Orthorhombic Rb6NiHgBi4 from first principles

The starting structure is that of K6ZnBi5 (Pmmn), with Zn replaced by Ni, K replaced by Rb, and the Bi on one of its sites replaced by Hg.

VASP relaxed the atoms and the lattice in PBE, with PBE PAW potentials (Ni_pv, Rb_sv, Hg, Bi), a 520 eV cutoff, Gaussian smearing of 0.1 eV and 5×2×2 k-points along the computed cell's own vectors. The spins are collinear and spin–orbit coupling is left out, so no moment has an orbital part. An atom's moment is the part within a sphere round it, so the atoms' moments needn't add up to the cell's.

Computing times, on virtual CPUs of a shared server
Method | k-points | Work | Runs | Total CPU time
PBE (VASP) | 5×2×2 | 1 cell of 24 atoms, relaxed | 5 | 11 h
A total includes any relaxation, mostly from another method's geometry, and further runs for band edges, spin states, other properties or references, whose cells and meshes can differ.

The PBE formation energy is against the pure elements, each relaxed by the same method, and has no fitted corrections. In a test on known compounds, such values lay typically 0.05 eV per atom from measured enthalpies, and over 0.18 in one case of ten. It doesn't show whether the crystal is stable against other compounds.

The crystal is orthorhombic, Pmmn (No. 59, origin choice 1), with a = 5.843 Å, b = 15.883 Å, c = 12.018 Å. These and the sites are of the conventional cell, and the computed one has 24 atoms.

Element | Site | Position | Spin moment in PBE (μB)
Ni | 2b | 0, 1/2, 0.0727 | 0.00
Rb | 4e | 0, 0.1370, 0.0360 | 0.00
Rb | 4e | 0, 0.2540, 0.6681 | 0.00
Rb | 2a | 0, 0, 0.4033 | 0.00
Rb | 2a | 0, 0, 0.7443 | 0.00
Hg | 2b | 1/2, 0, 0.1409 | 0.00
Bi | 4e | 0, 0.3553, 0.1670 | 0.00
Bi | 4e | 0, 0.4027, 0.4171 | 0.00

Net spin moment of the 24-atom cell: PBE gives 0.00 μB
Formation energy: PBE gives −0.232 eV/atom
Volume: PBE gives 46.47 Å³ per atom

In PBE the state given has no atom with a moment of 0.1 μB or more, and no gap or one of under 0.1 eV. Its spins started with sizes of 1.5 μB on Ni. The crystal was first relaxed from a start with parallel spins, and one other pattern of signs was then tried at that geometry. That ended with much the same moments as the first. An order that wasn't tried may lie lower. The relaxation kept the symmetry of the atoms and their starting spins. Any distortions of under 0.02 Å were then averaged out.